Crystal record: Co5Ni3 (I-4m2)

The starting structure is a calculated one from the Alexandria database (agm003290620).

Our DFT code relaxed the cell in PBEsol, with our DFT code's soft PAW datasets, plane waves to 420 eV, Gaussian smearing of 0.1 eV. That geometry also served for the hybrid HSE06 (our DFT code) and r2SCAN-L (VASP). A copy was also relaxed with the machine-learned potential MACE-MPA-0.

Computing times, on virtual CPUs of a shared AMD EPYC server
Method | k-points | One run
PBEsol (our DFT code) | 10×10×10 | 82 s on 2 CPUs
r2SCAN-L (VASP) | 10×10×10 | not given
r2SCAN (our DFT code) | 10×10×10 | 2.3 min on 1 CPU
HSE06 (our DFT code) | 8×8×8 | 4.1 min on 16 CPUs
HSEsol (our DFT code) | 8×8×8 | 2.3 min on 16 CPUs
MACE-MPA-0 | n/a | under 1 s on 1 CPU
PBEsol+DMFT (w2dynamics) | 10×10×10 | not given
One run is the wall time to compute the 8-atom cell from scratch, at fixed geometry with those k-points, plus any analysis of its bands, orbitals and charges, which differs between methods. DMFT's k-points and times are for primitive cells, which can have fewer atoms, and one run covers its bands and all the iterations of its loop.

HSE06 tends to make a metal's bands too wide and its moments too large, so a GGA is often nearer to measurement. r2SCAN-L is an orbital-free form of r2SCAN, which takes the density's Laplacian in place of the kinetic energy density. The density of states is a broadened average over interpolated bands, and can be 20% or more from the value at the Fermi level itself. Bulk Co5Ni3 was computed with parallel spins. At its relaxed geometry under PBEsol, one antiparallel start ends about 65 meV per magnetic atom higher, and no other order was tried.

The crystal is tetragonal (I-4m2). Its primitive cell in POSCAR format:
Co5Ni3
1.0
0 -3.4786 0
-3.4786 0 0
1.7393 -1.7393 -6.8737
Co Ni
5 3
Direct
0 0 0
0.251 0.749 0.498
0.749 0.251 0.502
0.1244 0.3756 0.7511
0.3756 0.1244 0.2489
0.5 0.5 0
0.6251 0.8749 0.7498
0.8749 0.6251 0.2502

At 0 K, MACE-MPA-0 finds no imaginary vibration in a supercell of 32 atoms.

Property | Method and value
Formation energy (eV/atom) | PBEsol gives −0.001, MACE-MPA-0 gives 0.001
Spin moment per atom (μB) | PBEsol gives 1.27, HSE06 gives 1.42, r2SCAN-L gives 1.30
Volume per atom (Å³) | PBEsol gives 10.40, MACE-MPA-0 gives 10.96
Bulk modulus (GPa) | MACE-MPA-0 gives 220
Density of states at E_F (states/eV per atom) | PBEsol gives 0.99, HSE06 gives 0.34, r2SCAN-L gives 0.88

It has no band gap in PBEsol, and the states at the Fermi level are mainly Co d and Ni d. It has none in HSE06 or HSEsol either. Dynamical mean-field theory (PBEsol+DMFT in w2dynamics; U = 7.3 eV and J = 0.88 eV on Co d; U = 8.5 eV and J = 0.93 eV on Ni d) describes the paramagnet at 600 K. Such results depend on U and J. The paramagnet is a metal whose quasiparticles are damped, so its mass enhancement is rough. It has a mass enhancement of 2.4 and unscreened d moments of up to 1.0 μB.